Relaxed structures: W7Mo

A uniaxial stress strained W7Mo along [001]. Positive strain is tensile. The atoms and the rest of the lattice relaxed, so that the only stress is the imposed one.

W7Mo (P-4m2), relaxed in PBE (VASP):
{"group": "P-4m2", "cell": {"a": 5.084, "c": 5.065}, "sites": [["Mo", "1b", 0.5, 0.5, 0], ["W", "1c", 0.5, 0.5, 0.5], ["W", "2g", 0, 0.5, 0.2494], ["W", "4j", 0, 0.2499, 0.7492]]}

W7Mo (P-4m2), -1.6% uniaxial strain along [001], relaxed in PBE (VASP):
{"group": "P-4m2", "cell": {"a": 5.101, "c": 4.984}, "sites": [["Mo", "1b", 0.5, 0.5, 0], ["W", "1c", 0.5, 0.5, 0.5], ["W", "2g", 0, 0.5, 0.2494], ["W", "4j", 0, 0.2498, 0.7492]]}

W7Mo (P-4m2), -0.8% uniaxial strain along [001], relaxed in PBE (VASP):
{"group": "P-4m2", "cell": {"a": 5.093, "c": 5.024}, "sites": [["Mo", "1b", 0.5, 0.5, 0], ["W", "1c", 0.5, 0.5, 0.5], ["W", "2g", 0, 0.5, 0.2494], ["W", "4j", 0, 0.2499, 0.7492]]}

W7Mo (P-4m2), +0.8% uniaxial strain along [001], relaxed in PBE (VASP):
{"group": "P-4m2", "cell": {"a": 5.076, "c": 5.105}, "sites": [["Mo", "1b", 0.5, 0.5, 0], ["W", "1c", 0.5, 0.5, 0.5], ["W", "2g", 0, 0.5, 0.2493], ["W", "4j", 0, 0.2499, 0.7491]]}

W7Mo (P-4m2), +1.6% uniaxial strain along [001], relaxed in PBE (VASP):
{"group": "P-4m2", "cell": {"a": 5.069, "c": 5.146}, "sites": [["Mo", "1b", 0.5, 0.5, 0], ["W", "1c", 0.5, 0.5, 0.5], ["W", "2g", 0, 0.5, 0.2493], ["W", "4j", 0, 0.25, 0.7491]]}

W7Mo (P-4m2), +1.6% uniaxial strain along [001], other dimensions held, relaxed in PBE (VASP):
{"group": "P-4m2", "cell": {"a": 5.084, "c": 5.146}, "sites": [["Mo", "1b", 0.5, 0.5, 0], ["W", "1c", 0.5, 0.5, 0.5], ["W", "2g", 0, 0.5, 0.2493], ["W", "4j", 0, 0.25, 0.749]]}
